Cu2CdGeSe2S2 (Fmm2)

Cu2CdGeSe2S2 was modelled from Cu2CdGeSe4 (I-42m) by replacing 50% of the Se by S in an ordered pattern.

VASP relaxed the cell in r2SCAN, with PBE PAW potentials (S, Cu, Ge_d, Se, Cd), a 500 eV cutoff, Gaussian smearing of 0.02 eV. That geometry also served for the hybrid HSE06 (VASP). A copy was also relaxed with PBEsol (GPAW).

Computing times, on virtual CPUs of a shared Intel Xeon server
Method | k-points | One run
r2SCAN (VASP) | 6×6×6 | not given
PBEsol (GPAW) | 6×6×6 | 3.1 min on 2 CPUs
SCAN+rVV10 (VASP) | 6×6×6 | not given
mBJ (VASP) | 6×6×6 | not given
HSE06 (VASP) | 3×3×3 | not given
HSEsol (VASP) | 3×3×3 | not given
One run is the wall time to compute the 8-atom cell from scratch, at fixed geometry with those k-points, plus any analysis of its bands, orbitals and charges, which differs between methods. Semilocal runs correct the energies, forces and stresses of HSE06 (VASP) and HSEsol (VASP) for a coarse k-mesh, and a single run's time leaves them out.

The formation energy's elemental references include the S8 molecule. Optical values are for the mean permittivity over polarisations, from direct transitions, broadened by 0.1 eV or more, and lack excitons, local fields and phonons. They have a k-mesh of their own (10×10×10), which can leave them a few per cent off. For HSE06 they come from the transitions of r2SCAN, all moved by the difference between the direct gaps, which can jump by a few tenths of an eV where that gap changes its k-point or its bands. The onset of absorption is not the band gap. In tests on known crystals, it was typically 23% too low in PBEsol and 8% too low in r2SCAN, but 9% too high with the hybrid HSE06. In tests on transparent crystals, the index at 589 nm was typically 11% too high in PBEsol and 6% too high in r2SCAN, and 3 or 4% off with the hybrid HSE06. The HSE06 k-mesh is coarse, which can put its gap about 0.05 eV off.

The crystal is orthorhombic (Fmm2). Its primitive cell in extended XYZ format, in Å:
8
Lattice="-2.811 2.811 5.3957 2.811 -2.811 5.3957 2.8211 2.8211 -5.3957" pbc="T T T"
Cu 2.816 0.005 2.822
Cu 0.005 2.816 2.822
Ge 0 0 5.333
S 1.262 -1.262 3.925
S -1.262 1.262 3.925
Se 1.511 1.511 1.434
Se 1.31 1.31 6.83
Cd 0 0 10.677

Property | r2SCAN | HSE06 | PBEsol
Band gap (eV) | 0.48 | 1.26 | 0.14
Formation energy (eV/atom) | −0.468 | n/a | −0.378
Volume per atom (Å³) | 21.39 | n/a | 21.02
Onset of strong absorption (10 per μm), in eV | 1.59 | 2.21 | 1.26
Reflectance at 589 nm (%) | 27.5 | 27.9 | 26.2
Refractive index at 589 nm | 2.88 | 3.19 | 2.81

In r2SCAN the gap is direct; the valence edge is mainly Cu d and Se p.

At 0 K, the machine-learned potential MACE-MPA-0 finds no imaginary vibration in a supercell of 64 atoms. Its r2SCAN energy of mixing from Cu2CdGeSe4 and Cu2CdGeS4 in the I-42m structure is +7 meV/atom.